Tetragonal Ti2RuSi2 from first principles

Ti2RuSi2 was derived from Ti2IrSi2 (P4/mbm) by replacing Ir by Ru.

Method
Structure relaxed by r2SCAN in our DFT code. Also run on that structure: the hybrid HSE06 (our DFT code). Relaxed separately: PBEsol (our DFT code) and the machine-learned potential PET-OMat-S.

Computing times, on virtual CPUs of a shared AMD EPYC server
Method | k-points | One run
r2SCAN (our DFT code) | 5×5×8 | 37 s on 1 CPU
PBEsol (our DFT code) | 5×5×8 | 18 s on 1 CPU
TPSS (Quantum ESPRESSO) | 5×5×8 | not given
MS-B86bl (VASP) | 5×5×8 | not given
HSE06 (our DFT code) | 5×5×8 | 68 s on 4 CPUs
PET-OMat-S | n/a | under 1 s on 1 CPU
One run is the wall time to compute the 10-atom cell from scratch, at fixed geometry with those k-points, plus any analysis of its bands, orbitals and charges, which differs between methods.

HSE06 tends to make a metal's bands too wide and its moments too large, so a GGA is often nearer to measurement. The density of states is a broadened average over interpolated bands, and can be 20% or more from the value at the Fermi level itself.

Structure
The crystal is tetragonal, P4/mbm (No. 127), with a = 6.154 Å, c = 3.834 Å. Its sites are Si 4h (0.137, 0.363, 1/2); Ti 4g (0.331, 0.169, 0); Ru 2b (0, 0, 1/2).

Properties
Property | Method and value
Formation energy (eV/atom) | r2SCAN gives −0.835, PBEsol gives −0.845, PET-OMat-S gives −0.798
Volume per atom (Å³) | r2SCAN gives 14.52, PBEsol gives 14.28, PET-OMat-S gives 14.70
Bulk modulus (GPa) | PBEsol gives 186, PET-OMat-S gives 168
Density of states at E_F (states/eV per atom) | r2SCAN gives 0.55, HSE06 gives 0.38, PBEsol gives 0.65
Shear modulus (GPa) | PBEsol gives 107, PET-OMat-S gives 94
Debye temperature from elasticity (K) | PBEsol gives 582, PET-OMat-S gives 548
Highest phonon at Γ (cm⁻¹) | PBEsol gives 475, PET-OMat-S gives 461

It has no band gap in r2SCAN, and the states at the Fermi level are mainly Ti d and Ru d. It has none in HSE06 either.

Stability
At 0 K, PBEsol finds an imaginary vibration in a supercell of 160 atoms, which may only come from too few k-points, though PBEsol in the program VASP finds no imaginary vibration at the zone centre.